Crystal record: Ti2MoGeSi5 (C2)

The starting structure is that of Ti2MoSi6 (C222), with 1/6 of the Si replaced by Ge in one ordered arrangement.

We optimised the atoms and lattice with plane-wave r2SCAN in our DFT code, keeping the symmetry. For comparison we relaxed it with the hybrid HSE06 (our DFT code) and PBEsol (our DFT code).

Computing times, on virtual CPUs of a shared AMD EPYC server
Method | k-points | One run
r2SCAN (our DFT code) | 8×8×5 | 86 s on 1 CPU
PBEsol (our DFT code) | 8×8×5 | 62 s on 1 CPU
r2SCAN+SOC (our DFT code) | 8×8×5 | 1.7 min on 2 CPUs
OFR2 (VASP) | 8×8×5 | not given
HSE06 (our DFT code) | 8×8×5 | 86 s on 4 CPUs
PBEsol+DMFT (w2dynamics) | 8×8×6 | not given
One run is the wall time to compute the 9-atom cell from scratch, at fixed geometry with those k-points, plus any analysis of its bands, orbitals and charges, which differs between methods. DMFT's k-points and times are for primitive cells, which can have fewer atoms, and one run covers its bands and all the iterations of its loop.

The resistivity is only the part that phonons cause in a perfect, ordered crystal, by the Boltzmann equation with harmonic phonons and no thermal expansion. In tests, half of 74 compounds measured 1.1 to 2 times r2SCAN's value, or 1.2 to 2.1 times PBEsol's, in part from their defects. A quarter measured more, carbides often several times as much, and a few about a third less than was computed. The mean over directions is the inverse of the mean conductivity, and is near a polycrystal's value. HSE06 tends to make a metal's bands too wide and its moments too large, so a GGA is often nearer to measurement.

Monoclinic, C2 (No. 5), with a = 4.718 Å, b = 8.194 Å, c = 6.516 Å, β = 90.0°
Si 2a (0, 0.165, 0), 4c (0.259, 0.423, 0.663), 4c (0.236, 0.080, 0.668)
Ti 4c (0.248, 0.250, 0.336)
Ge 2a (0, 0.832, 0)
Mo 2a (0, 0.499, 0)

At 0 K, r2SCAN finds no imaginary vibration in a supercell of 162 atoms.

Property | Method and value
Formation energy (eV/atom) | r2SCAN gives −0.464, HSE06 gives −0.521, PBEsol gives −0.607
Volume per atom (Å³) | r2SCAN gives 14.00, HSE06 gives 13.87, PBEsol gives 13.84
Resistivity from phonons at 300 K (mean over directions), in μΩ cm | r2SCAN gives 18.0, PBEsol gives 17.1
Bulk modulus (GPa) | PBEsol gives 170

It has no band gap in r2SCAN, and the states at the Fermi level are mainly Ti d and Mo d. It has none in HSE06 either. Dynamical mean-field theory (PBEsol+DMFT in w2dynamics; U = 3.2 eV and J = 0.53 eV on Mo d; U = 3.7 eV and J = 0.57 eV on Ti d) describes the paramagnet at 600 K. Such results depend on U and J. The paramagnet is a Fermi liquid. It has a mass enhancement of 1.1 and no large unscreened d moment.